Relaxed structures: GaAl2As3

In GaAl2As3, every As atom was replaced by P or Sb. Each began in the structure of GaAl2As3, and the atoms and the lattice relaxed within its symmetry.

GaAl2P3 (Imm2), held on the lattice of GaAl2As3, relaxed in PBEsol (VASP):
{"group": "Imm2", "cell": {"a": 4.018, "b": 12.041, "c": 5.669}, "sites": [["Al", "4d", 0, 0.1666, 0.0002], ["Ga", "2b", 0, 0.5, 0.9999], ["P", "2a", 0, 0, 0.7499], ["P", "4d", 0, 0.3334, 0.7499]]}
